Relaxed structures: Sc2PdCu

One point defect at a time was put into Sc2PdCu: Pd-on-Sc antisite; Cu vacancy; O interstitial. The perfect cell has 32 atoms. Its lattice was held, and the atoms relaxed.

Sc2PdCu (Fm-3m), relaxed in rVV10+U (our DFT code):
{"group": "Fm-3m", "cell": {"a": 6.617}, "sites": [["Cu", "4b", 0, 0, 0.5], ["Pd", "4a", 0, 0, 0], ["Sc", "8c", 0.25, 0.25, 0.25]]}

A neutral Pd-on-Sc antisite in Sc2PdCu (Fm-3m), 32-atom cell, relaxed in r2SCAN (our DFT code):
{"group": "F-43m", "cell": {"a": 13.074}, "sites": [["Cu", "16e", 0.1229, 0.1229, 0.3771], ["Cu", "16e", 0.1272, 0.1272, 0.8728], ["Pd", "4a", 0, 0, 0], ["Pd", "16e", 0.1234, 0.1234, 0.6234], ["Pd", "16e", 0.1305, 0.1305, 0.1305], ["Sc", "4b", 0, 0, 0.5], ["Sc", "4c", 0.25, 0.25, 0.25], ["Sc", "4d", 0.25, 0.25, 0.75], ["Sc", "24f", 0, 0, 0.2379], ["Sc", "24g", 0.0003, 0.25, 0.75]]}

A neutral Pd-on-Sc antisite in Sc2PdCu (Fm-3m), 32-atom cell, relaxed in PBEsol (VASP):
{"group": "F-43m", "cell": {"a": 12.977}, "sites": [["Cu", "16e", 0.1231, 0.1231, 0.3769], ["Cu", "16e", 0.1266, 0.1266, 0.8734], ["Pd", "4a", 0, 0, 0], ["Pd", "16e", 0.1235, 0.1235, 0.6235], ["Pd", "16e", 0.1301, 0.1301, 0.1301], ["Sc", "4b", 0, 0, 0.5], ["Sc", "4c", 0.25, 0.25, 0.25], ["Sc", "4d", 0.25, 0.25, 0.75], ["Sc", "24f", 0, 0, 0.2385], ["Sc", "24g", 0.0002, 0.25, 0.75]]}

A neutral Pd-on-Sc antisite in Sc2PdCu (Fm-3m), 32-atom cell, relaxed in rVV10+U (our DFT code):
{"group": "F-43m", "cell": {"a": 13.234}, "sites": [["Cu", "16e", 0.123, 0.123, 0.377], ["Cu", "16e", 0.1268, 0.1268, 0.8732], ["Pd", "4a", 0, 0, 0], ["Pd", "16e", 0.1235, 0.1235, 0.6235], ["Pd", "16e", 0.1309, 0.1309, 0.1309], ["Sc", "4b", 0, 0, 0.5], ["Sc", "4c", 0.25, 0.25, 0.25], ["Sc", "4d", 0.25, 0.25, 0.75], ["Sc", "24f", 0, 0, 0.2385], ["Sc", "24g", 0.0003, 0.25, 0.75]]}

A neutral Cu vacancy in Sc2PdCu (Fm-3m), 32-atom cell, relaxed in r2SCAN (our DFT code):
{"group": "Fm-3m", "cell": {"a": 13.074}, "sites": [["Cu", "4a", 0, 0, 0], ["Cu", "24d", 0, 0.25, 0.25], ["Pd", "8c", 0.25, 0.25, 0.25], ["Pd", "24e", 0, 0, 0.2475], ["Sc", "32f", 0.124, 0.124, 0.376], ["Sc", "32f", 0.1258, 0.1258, 0.1258]]}

A neutral Cu vacancy in Sc2PdCu (Fm-3m), 32-atom cell, relaxed in PBEsol (VASP):
{"group": "Fm-3m", "cell": {"a": 12.977}, "sites": [["Cu", "4a", 0, 0, 0], ["Cu", "24d", 0, 0.25, 0.25], ["Pd", "8c", 0.25, 0.25, 0.25], ["Pd", "24e", 0, 0, 0.2472], ["Sc", "32f", 0.1238, 0.1238, 0.3762], ["Sc", "32f", 0.1258, 0.1258, 0.1258]]}

A neutral Cu vacancy in Sc2PdCu (Fm-3m), 32-atom cell, relaxed in rVV10+U (our DFT code):
{"group": "Fm-3m", "cell": {"a": 13.234}, "sites": [["Cu", "4a", 0, 0, 0], ["Cu", "24d", 0, 0.25, 0.25], ["Pd", "8c", 0.25, 0.25, 0.25], ["Pd", "24e", 0, 0, 0.2493], ["Sc", "32f", 0.1238, 0.1238, 0.3762], ["Sc", "32f", 0.1257, 0.1257, 0.1257]]}

A neutral O interstitial in Sc2PdCu (Fm-3m), 32-atom cell, relaxed in r2SCAN (our DFT code):
{"group": "I4mm", "cell": {"a": 9.245, "c": 13.074}, "sites": [["Cu", "2a", 0, 0, 0.2378], ["Cu", "2a", 0, 0, 0.7173], ["Cu", "4b", 0, 0.5, 0.2582], ["Cu", "8c", 0.2498, 0.2498, 0.4971], ["O", "2a", 0, 0, 0.868], ["Pd", "2a", 0, 0, 0.0321], ["Pd", "2a", 0, 0, 0.5069], ["Pd", "4b", 0, 0.5, 0.4891], ["Pd", "8c", 0.2496, 0.2496, 0.7492], ["Sc", "8d", 0, 0.2393, 0.8726], ["Sc", "8d", 0, 0.2472, 0.3733], ["Sc", "8d", 0, 0.2565, 0.1262], ["Sc", "8d", 0, 0.2569, 0.6206]]}

A neutral O interstitial in Sc2PdCu (Fm-3m), 32-atom cell, relaxed in PBEsol (VASP):
33
Lattice="0 6.4883 6.4883 6.4883 0 6.4883 6.4883 6.4883 0" pbc="T T T"
Sc 1.599 1.589 1.575
Sc 4.823 4.859 1.69
Pd 3.269 0.11 3.244
Cu 3.27 2.833 3.244
Pd 0.031 3.256 3.244
O 3.268 4.806 3.244
Cu 6.512 6.479 3.244
Sc 1.715 4.859 4.798
Sc 4.823 4.859 4.798
Sc 8.156 4.869 4.846
Sc 4.938 1.589 4.913
Sc 8.088 8.077 4.913
Sc 4.935 8.151 4.91
Pd 3.268 3.256 6.48
Cu 6.514 3.383 6.488
Pd 6.513 6.366 6.488
Cu 3.268 6.479 6.487
Cu 9.756 6.479 6.489
Pd 3.268 9.744 6.496
Cu 6.514 9.871 6.488
Pd 6.513 12.854 6.488
Sc 4.87 4.869 8.131
Sc 4.938 8.078 8.063
Sc 8.091 8.151 8.066
Sc 11.423 8.151 8.067
Sc 8.156 11.357 8.131
Sc 8.203 4.859 8.178
Cu 6.513 6.479 9.732
Pd 9.757 6.928 9.732
Cu 9.759 9.599 9.732
Pd 6.504 9.744 9.732
Sc 11.359 11.357 11.334
Sc 8.091 8.151 11.398

A neutral O interstitial in Sc2PdCu (Fm-3m), 32-atom cell, relaxed in rVV10+U (our DFT code):
{"group": "I4mm", "cell": {"a": 9.358, "c": 13.234}, "sites": [["Cu", "2a", 0, 0, 0.242], ["Cu", "2a", 0, 0, 0.7139], ["Cu", "4b", 0, 0.5, 0.2571], ["Cu", "8c", 0.2491, 0.2491, 0.9975], ["O", "2a", 0, 0, 0.8706], ["Pd", "2a", 0, 0, 0.0349], ["Pd", "2a", 0, 0, 0.5031], ["Pd", "4b", 0, 0.5, 0.49], ["Pd", "8c", 0.2488, 0.2488, 0.7489], ["Sc", "8d", 0, 0.2377, 0.8719], ["Sc", "8d", 0, 0.2481, 0.3735], ["Sc", "8d", 0, 0.2563, 0.1269], ["Sc", "8d", 0, 0.2576, 0.6199]]}
